Relaxed structures: Ba2MgS2I2

In Ba2MgS2I2, one I atom in 18 was replaced by Cl or Te. All runs used one cell of 63 atoms, in which the atoms and the lattice relaxed.

Ba2MgS2I2 (I4/mmm), relaxed in r2SCAN+D3(BJ) (our DFT code):
{"group": "I4/mmm", "cell": {"a": 4.984, "c": 17.743}, "sites": [["Ba", "4e", 0, 0, 0.3878], ["I", "4e", 0, 0, 0.1812], ["Mg", "2a", 0, 0, 0], ["S", "4c", 0, 0.5, 0]]}

Ba2MgS2I2 (I4/mmm), relaxed in r2SCAN0 (VASP):
{"group": "I4/mmm", "cell": {"a": 4.991, "c": 17.84}, "sites": [["Ba", "4e", 0, 0, 0.3884], ["I", "4e", 0, 0, 0.1809], ["Mg", "2a", 0, 0, 0], ["S", "4c", 0, 0.5, 0]]}

Cl substituting for I in Ba2MgS2I2 (I4/mmm), 1 in 18, relaxed in r2SCAN (our DFT code):
{"group": "I4mm", "cell": {"a": 15.02, "c": 17.893}, "sites": [["Ba", "2a", 0, 0, 0.7205], ["Ba", "2a", 0, 0, 0.9441], ["Ba", "8c", 0.165, 0.165, 0.2215], ["Ba", "8c", 0.1657, 0.1657, 0.4447], ["Ba", "8d", 0, 0.333, 0.9446], ["Ba", "8d", 0, 0.3335, 0.7216], ["Cl", "2a", 0, 0, 0.1758], ["I", "2a", 0, 0, 0.5158], ["I", "8c", 0.1633, 0.1633, 0.0157], ["I", "8c", 0.1679, 0.1679, 0.6523], ["I", "8d", 0, 0.3334, 0.5141], ["I", "8d", 0, 0.3335, 0.1524], ["Mg", "2a", 0, 0, 0.3197], ["Mg", "8c", 0.1668, 0.1668, 0.8317], ["Mg", "8d", 0, 0.3333, 0.3331], ["S", "4b", 0, 0.5, 0.3331], ["S", "8d", 0, 0.1665, 0.8325], ["S", "8d", 0, 0.1669, 0.3331], ["S", "16e", 0.1668, 0.333, 0.3336]]}

Cl substituting for I in Ba2MgS2I2 (I4/mmm), 1 in 18, relaxed in PBEsol (our DFT code):
{"group": "I4mm", "cell": {"a": 14.855, "c": 17.45}, "sites": [["Ba", "2a", 0, 0, 0.7205], ["Ba", "2a", 0, 0, 0.9463], ["Ba", "8c", 0.1652, 0.1652, 0.2209], ["Ba", "8c", 0.1657, 0.1657, 0.4454], ["Ba", "8d", 0, 0.3332, 0.7211], ["Ba", "8d", 0, 0.3333, 0.9452], ["Cl", "2a", 0, 0, 0.1724], ["I", "2a", 0, 0, 0.5152], ["I", "8c", 0.1642, 0.1642, 0.0156], ["I", "8c", 0.1676, 0.1676, 0.6519], ["I", "8d", 0, 0.3333, 0.5145], ["I", "8d", 0, 0.3337, 0.1518], ["Mg", "2a", 0, 0, 0.3199], ["Mg", "8c", 0.1667, 0.1667, 0.8325], ["Mg", "8d", 0, 0.3333, 0.3329], ["S", "4b", 0, 0.5, 0.3331], ["S", "8d", 0, 0.1664, 0.8332], ["S", "8d", 0, 0.1667, 0.333], ["S", "16e", 0.1667, 0.333, 0.3335]]}

Cl substituting for I in Ba2MgS2I2 (I4/mmm), 1 in 18, relaxed in r2SCAN+D3(BJ) (our DFT code):
{"group": "I4mm", "cell": {"a": 14.937, "c": 17.698}, "sites": [["Ba", "2a", 0, 0, 0.7204], ["Ba", "2a", 0, 0, 0.9465], ["Ba", "8c", 0.165, 0.165, 0.2206], ["Ba", "8c", 0.1657, 0.1657, 0.4454], ["Ba", "8d", 0, 0.3332, 0.9454], ["Ba", "8d", 0, 0.3333, 0.721], ["Cl", "2a", 0, 0, 0.1729], ["I", "2a", 0, 0, 0.5158], ["I", "8c", 0.1638, 0.1638, 0.0161], ["I", "8c", 0.1677, 0.1677, 0.652], ["I", "8d", 0, 0.3332, 0.5145], ["I", "8d", 0, 0.3337, 0.1519], ["Mg", "2a", 0, 0, 0.3193], ["Mg", "8c", 0.1667, 0.1667, 0.8321], ["Mg", "8d", 0, 0.3333, 0.3329], ["S", "4b", 0, 0.5, 0.3331], ["S", "8d", 0, 0.1664, 0.8331], ["S", "8d", 0, 0.1667, 0.3327], ["S", "16e", 0.1667, 0.333, 0.3335]]}

Cl substituting for I in Ba2MgS2I2 (I4/mmm), 1 in 18, relaxed in HSE06 (VASP):
{"group": "I4mm", "cell": {"a": 14.986, "c": 17.859}, "sites": [["Ba", "2a", 0, 0, 0.7205], ["Ba", "2a", 0, 0, 0.9428], ["Ba", "8c", 0.165, 0.165, 0.2221], ["Ba", "8c", 0.1658, 0.1658, 0.4444], ["Ba", "8d", 0, 0.3329, 0.9441], ["Ba", "8d", 0, 0.3336, 0.722], ["Cl", "2a", 0, 0, 0.177], ["I", "2a", 0, 0, 0.5158], ["I", "8c", 0.1631, 0.1631, 0.0153], ["I", "8c", 0.1681, 0.1681, 0.6525], ["I", "8d", 0, 0.3333, 0.1528], ["I", "8d", 0, 0.3336, 0.5138], ["Mg", "2a", 0, 0, 0.32], ["Mg", "8c", 0.1668, 0.1668, 0.8316], ["Mg", "8d", 0, 0.3333, 0.3331], ["S", "4b", 0, 0.5, 0.3331], ["S", "8d", 0, 0.1666, 0.8321], ["S", "8d", 0, 0.1669, 0.3334], ["S", "16e", 0.1668, 0.3331, 0.3336]]}

Cl substituting for I in Ba2MgS2I2 (I4/mmm), 1 in 18, relaxed in r2SCAN0 (VASP):
{"group": "I4mm", "cell": {"a": 14.96, "c": 17.814}, "sites": [["Ba", "2a", 0, 0, 0.7204], ["Ba", "2a", 0, 0, 0.9443], ["Ba", "8c", 0.1649, 0.1649, 0.2214], ["Ba", "8c", 0.1658, 0.1658, 0.4449], ["Ba", "8d", 0, 0.3331, 0.9448], ["Ba", "8d", 0, 0.3335, 0.7214], ["Cl", "2a", 0, 0, 0.1759], ["I", "2a", 0, 0, 0.5159], ["I", "8c", 0.1634, 0.1634, 0.0158], ["I", "8c", 0.1679, 0.1679, 0.6522], ["I", "8d", 0, 0.3334, 0.5142], ["I", "8d", 0, 0.3335, 0.1523], ["Mg", "2a", 0, 0, 0.3198], ["Mg", "8c", 0.1668, 0.1668, 0.8317], ["Mg", "8d", 0, 0.3333, 0.333], ["S", "4b", 0, 0.5, 0.3331], ["S", "8d", 0, 0.1665, 0.8326], ["S", "8d", 0, 0.1669, 0.3331], ["S", "16e", 0.1668, 0.3331, 0.3335]]}

Te substituting for I in Ba2MgS2I2 (I4/mmm), 1 in 18, relaxed in r2SCAN (our DFT code):
{"group": "I4mm", "cell": {"a": 14.989, "c": 17.988}, "sites": [["Ba", "2a", 0, 0, 0.723], ["Ba", "2a", 0, 0, 0.9518], ["Ba", "8c", 0.163, 0.163, 0.2187], ["Ba", "8c", 0.1652, 0.1652, 0.4456], ["Ba", "8d", 0, 0.3327, 0.7211], ["Ba", "8d", 0, 0.3336, 0.946], ["I", "2a", 0, 0, 0.5179], ["I", "8c", 0.1668, 0.1668, 0.6537], ["I", "8c", 0.169, 0.169, 0.0129], ["I", "8d", 0, 0.3338, 0.5146], ["I", "8d", 0, 0.3344, 0.1526], ["Mg", "2a", 0, 0, 0.3164], ["Mg", "8c", 0.1671, 0.1671, 0.8338], ["Mg", "8d", 0, 0.3332, 0.3326], ["S", "4b", 0, 0.5, 0.3335], ["S", "8d", 0, 0.1668, 0.8349], ["S", "8d", 0, 0.1673, 0.3351], ["S", "16e", 0.1663, 0.3331, 0.3329], ["Te", "2a", 0, 0, 0.1546]]}

Te substituting for I in Ba2MgS2I2 (I4/mmm), 1 in 18, relaxed in PBEsol (our DFT code):
{"group": "I4mm", "cell": {"a": 14.819, "c": 17.55}, "sites": [["Ba", "2a", 0, 0, 0.722], ["Ba", "2a", 0, 0, 0.9516], ["Ba", "8c", 0.1628, 0.1628, 0.2185], ["Ba", "8c", 0.1656, 0.1656, 0.4465], ["Ba", "8d", 0, 0.3329, 0.7204], ["Ba", "8d", 0, 0.3334, 0.9466], ["I", "2a", 0, 0, 0.5171], ["I", "8c", 0.1669, 0.1669, 0.653], ["I", "8c", 0.1687, 0.1687, 0.0133], ["I", "8d", 0, 0.3341, 0.1522], ["I", "8d", 0, 0.3342, 0.515], ["Mg", "2a", 0, 0, 0.3183], ["Mg", "8c", 0.167, 0.167, 0.8334], ["Mg", "8d", 0, 0.3332, 0.3328], ["S", "4b", 0, 0.5, 0.3336], ["S", "8d", 0, 0.1668, 0.8345], ["S", "8d", 0, 0.1672, 0.3357], ["S", "16e", 0.1663, 0.333, 0.3328], ["Te", "2a", 0, 0, 0.1534]]}

Te substituting for I in Ba2MgS2I2 (I4/mmm), 1 in 18, relaxed in r2SCAN+D3(BJ) (our DFT code):
{"group": "I4mm", "cell": {"a": 14.904, "c": 17.806}, "sites": [["Ba", "2a", 0, 0, 0.7222], ["Ba", "2a", 0, 0, 0.9522], ["Ba", "8c", 0.163, 0.163, 0.2181], ["Ba", "8c", 0.1653, 0.1653, 0.4465], ["Ba", "8d", 0, 0.3328, 0.7203], ["Ba", "8d", 0, 0.3335, 0.9467], ["I", "2a", 0, 0, 0.518], ["I", "8c", 0.167, 0.167, 0.6531], ["I", "8c", 0.1689, 0.1689, 0.0132], ["I", "8d", 0, 0.3338, 0.515], ["I", "8d", 0, 0.3346, 0.1522], ["Mg", "2a", 0, 0, 0.3167], ["Mg", "8c", 0.167, 0.167, 0.8337], ["Mg", "8d", 0, 0.3331, 0.3327], ["S", "4b", 0, 0.5, 0.3337], ["S", "8d", 0, 0.1668, 0.8347], ["S", "8d", 0, 0.1672, 0.3353], ["S", "16e", 0.1663, 0.3331, 0.3329], ["Te", "2a", 0, 0, 0.1539]]}
